Computed properties of VNi7 (P-6m2)

The starting structure is a calculated one from the Alexandria database (agm005547815).

How was it computed?
We optimised the atoms and lattice with plane-wave PBEsol in our DFT code, keeping the symmetry. For comparison we relaxed it with the machine-learned potential MACE-MPA-0.

Computing times, on virtual CPUs of a shared AMD EPYC server
Method | k-points | One run
PBEsol (our DFT code) | 8×8×9 | 47 s on 1 CPU
r2SCAN (VASP) | 8×8×9 | not given
MACE-MPA-0 | n/a | under 1 s on 1 CPU
One run is the wall time to compute the 8-atom cell from scratch, at fixed geometry with those k-points, plus any analysis of its bands, orbitals and charges, which differs between methods.

The properties listed below are for a state with no moment on Ni. The density of states is a broadened average over interpolated bands, and can be 20% or more from the value at the Fermi level itself. The k-mesh alone can make changes of about 3% in the density of states, so its trend here is hardly resolved.

Where are the atoms?
Hexagonal, P-6m2 (No. 187), with a = 4.938 Å, c = 3.997 Å
V 1e (2/3, 1/3, 0)
Ni 1b (0, 0, 1/2), 3j (0.1656, 0.3312, 0), 3k (0.0023, 0.5011, 1/2)

What is known of its stability?
At 0 K, PBEsol finds no imaginary vibration at the zone centre.

What does the calculation predict?
Property | Method and value
Formation energy (eV/atom) | PBEsol gives −0.105, MACE-MPA-0 gives −0.087
Bulk modulus (GPa) | PBEsol gives 238, MACE-MPA-0 gives 212
Density of states within 0.4 eV of E_F (states/eV per atom) | PBEsol gives 1.59
Shear modulus (GPa) | PBEsol gives 92, MACE-MPA-0 gives 87